Relaxed structures: Y3ZnGa3Ge2

Films of Y3ZnGa3Ge2 with (10-10) faces were cut to different thicknesses. Each has the bulk's composition, and bare surfaces. Indices refer to the conventional cell of the ordered crystal (P-62m). The in-plane lattice was held at the bulk's, and all atoms relaxed.

Y3ZnGa3Ge2 (P-62m), relaxed in PBEsol:
{"group": "P-62m", "cell": {"a": 7.043, "c": 4.072}, "sites": [["Ga", "3f", 0, 0.245, 0], ["Ge", "2c", "1/3", "2/3", 0], ["Y", "3g", 0, 0.6019, 0.5], ["Zn", "1b", 0, 0, 0.5]]}

The (10-10) surface of Y3ZnGa3Ge2 (P-62m), 6.1 Å film, relaxed in r2SCAN:
9
Lattice="7.1037 0 0 0 4.1145 0 0 0 17.8629" pbc="T T F"
Y 2.091 0 6.554
Ge 0.101 2.057 6.868
Ga 4.408 2.057 7.464
Zn 3.588 0 8.931
Y 6.397 0 8.931
Ga 1.679 2.057 8.931
Ga 4.408 2.057 10.399
Ge 0.101 2.057 10.995
Y 2.091 0 11.309

The (10-10) surface of Y3ZnGa3Ge2 (P-62m), 6.1 Å film, relaxed in PBEsol:
9
Lattice="7.0435 0 0 0 4.0714 0 0 0 17.8629" pbc="T T F"
Y 2.071 0 6.577
Ge 0.084 2.036 6.869
Ga 4.383 2.036 7.462
Zn 3.557 0 8.931
Y 6.347 0 8.931
Ga 1.672 2.036 8.931
Ga 4.383 2.036 10.401
Ge 0.084 2.036 10.994
Y 2.071 0 11.285

The (10-10) surface of Y3ZnGa3Ge2 (P-62m), 12.2 Å film, relaxed in r2SCAN:
18
Lattice="7.1037 0 0 0 4.1145 0 0 0 23.9626" pbc="T T F"
Y 2.191 0 6.593
Ge 0.187 2.057 6.883
Ga 4.447 2.057 7.382
Y 6.384 0 8.815
Zn 3.544 0 9.038
Ga 1.755 2.057 9.014
Ga 4.392 2.057 10.318
Ge 7.05 2.057 10.962
Y 2.018 0 11.463
Y 5.569 0 12.5
Ge 3.498 2.057 13
Ga 0.84 2.057 13.645
Zn 7.096 0 14.924
Ga 5.306 2.057 14.949
Y 2.832 0 15.148
Ga 0.895 2.057 16.581
Ge 3.739 2.057 17.08
Y 5.743 0 17.37

The (10-10) surface of Y3ZnGa3Ge2 (P-62m), 12.2 Å film, relaxed in PBEsol:
18
Lattice="7.0435 0 0 0 4.0714 0 0 0 23.9626" pbc="T T F"
Y 2.16 0 6.649
Ge 0.159 2.036 6.919
Ga 4.412 2.036 7.427
Y 6.336 0 8.868
Ga 1.743 2.036 9.03
Zn 3.523 0 9.059
Ga 4.361 2.036 10.365
Ge 6.993 2.036 10.974
Y 2.009 0 11.457
Y 5.53 0 12.506
Ge 3.471 2.036 12.989
Ga 0.84 2.036 13.597
Zn 0.001 0 14.903
Ga 5.264 2.036 14.932
Y 2.815 0 15.095
Ga 0.89 2.036 16.535
Ge 3.681 2.036 17.043
Y 5.682 0 17.314

The (10-10) surface of Y3ZnGa3Ge2 (P-62m), 18.3 Å film, relaxed in r2SCAN:
27
Lattice="7.1037 0 0 0 4.1145 0 0 0 30.0624" pbc="T T F"
Y 2.208 0 6.552
Ge 0.203 2.057 6.85
Ga 4.485 2.057 7.338
Y 6.408 0 8.801
Zn 3.594 0 8.965
Ga 1.774 2.057 8.961
Ga 4.42 2.057 10.285
Ge 7.083 2.057 10.946
Y 2.083 0 11.373
Y 5.613 0 12.537
Ge 3.503 2.057 12.982
Ga 0.796 2.057 13.543
Y 2.778 0 15.031
Zn 7.019 0 15.031
Ga 5.312 2.057 15.031
Ga 0.796 2.057 16.519
Ge 3.503 2.057 17.08
Y 5.613 0 17.526
Y 2.083 0 18.69
Ge 7.083 2.057 19.117
Ga 4.42 2.057 19.778
Zn 3.594 0 21.097
Ga 1.774 2.057 21.102
Y 6.408 0 21.262
Ga 4.485 2.057 22.724
Ge 0.203 2.057 23.213
Y 2.208 0 23.51

The (10-10) surface of Y3ZnGa3Ge2 (P-62m), 18.3 Å film, relaxed in PBEsol:
27
Lattice="7.0435 0 0 0 4.0714 0 0 0 30.0624" pbc="T T F"
Y 2.179 0 6.643
Ge 0.179 2.036 6.917
Ga 4.446 2.036 7.423
Y 6.358 0 8.879
Zn 3.566 0 9.03
Ga 1.762 2.036 9.011
Ga 4.394 2.036 10.368
Ge 7.026 2.036 10.983
Y 2.064 0 11.41
Y 5.568 0 12.566
Ge 3.468 2.036 13.005
Ga 0.791 2.036 13.546
Y 2.765 0 15.031
Zn 6.973 0 15.031
Ga 5.269 2.036 15.031
Ga 0.791 2.036 16.516
Ge 3.468 2.036 17.058
Y 5.568 0 17.496
Y 2.064 0 18.652
Ge 7.026 2.036 19.079
Ga 4.394 2.036 19.695
Zn 3.566 0 21.033
Ga 1.762 2.036 21.052
Y 6.358 0 21.183
Ga 4.446 2.036 22.639
Ge 0.179 2.036 23.146
Y 2.179 0 23.419
